Relaxed structures: AgCu3In3

In AgCu3In3, every In atom was replaced by Al or Sn. Each began in the structure of AgCu3In3, and the atoms and the lattice relaxed within its symmetry.

AgCu3In3 (I4mm), unstable to distortion according to a learned potential, relaxed in HSE12s (doubtful: it relaxed to a cell whose proportions differ from the given one's by over 8%):
{"group": "I4mm", "cell": {"a": 3.208, "c": 24.356}, "sites": [["Ag", "2a", 0, 0, 0.5517], ["Cu", "2a", 0, 0, 0.3072], ["Cu", "2a", 0, 0, 0.8569], ["Cu", "2a", 0, 0, 0.989], ["In", "2a", 0, 0, 0.1345], ["In", "2a", 0, 0, 0.4239], ["In", "2a", 0, 0, 0.7368]]}

AgCu3In3 (I4mm), unstable to distortion according to a learned potential, relaxed in HSE06 (doubtful: it relaxed to a cell whose proportions differ from the given one's by over 8%):
{"group": "I4mm", "cell": {"a": 3.202, "c": 24.288}, "sites": [["Ag", "2a", 0, 0, 0.5513], ["Cu", "2a", 0, 0, 0.3076], ["Cu", "2a", 0, 0, 0.8569], ["Cu", "2a", 0, 0, 0.9889], ["In", "2a", 0, 0, 0.1343], ["In", "2a", 0, 0, 0.4239], ["In", "2a", 0, 0, 0.7372]]}

AgCu3Al3 (I4mm), unstable to distortion according to a learned potential, relaxed in HSE06:
{"group": "I4mm", "cell": {"a": 3.161, "c": 19.627}, "sites": [["Ag", "2a", 0, 0, 0.5704], ["Al", "2a", 0, 0, 0.1452], ["Al", "2a", 0, 0, 0.4242], ["Al", "2a", 0, 0, 0.7268], ["Cu", "2a", 0, 0, 0.287], ["Cu", "2a", 0, 0, 0.8563], ["Cu", "2a", 0, 0, 0.9901]]}

AgCu3Sn3 (I4mm), unstable to distortion according to a learned potential, relaxed in HSE12s:
{"group": "I4mm", "cell": {"a": 3.205, "c": 26.068}, "sites": [["Ag", "2a", 0, 0, 0.5455], ["Cu", "2a", 0, 0, 0.3138], ["Cu", "2a", 0, 0, 0.8587], ["Cu", "2a", 0, 0, 0.9875], ["Sn", "2a", 0, 0, 0.1234], ["Sn", "2a", 0, 0, 0.424], ["Sn", "2a", 0, 0, 0.7471]]}

AgCu3Sn3 (I4mm), unstable to distortion according to a learned potential, relaxed in HSE06:
{"group": "I4mm", "cell": {"a": 3.208, "c": 25.882}, "sites": [["Ag", "2a", 0, 0, 0.5453], ["Cu", "2a", 0, 0, 0.3141], ["Cu", "2a", 0, 0, 0.8587], ["Cu", "2a", 0, 0, 0.9873], ["Sn", "2a", 0, 0, 0.1232], ["Sn", "2a", 0, 0, 0.4242], ["Sn", "2a", 0, 0, 0.7472]]}

AgCu3Al3 (I4mm), held on the lattice of AgCu3In3, relaxed in PBEsol (doubtful: the k-mesh, or the interpolation on it, may be too coarse):
{"group": "I4mm", "cell": {"a": 3.243, "c": 22.57}, "sites": [["Ag", "2a", 0, 0, 0.5556], ["Al", "2a", 0, 0, 0.1422], ["Al", "2a", 0, 0, 0.4221], ["Al", "2a", 0, 0, 0.7391], ["Cu", "2a", 0, 0, 0.302], ["Cu", "2a", 0, 0, 0.8597], ["Cu", "2a", 0, 0, 0.9794]]}
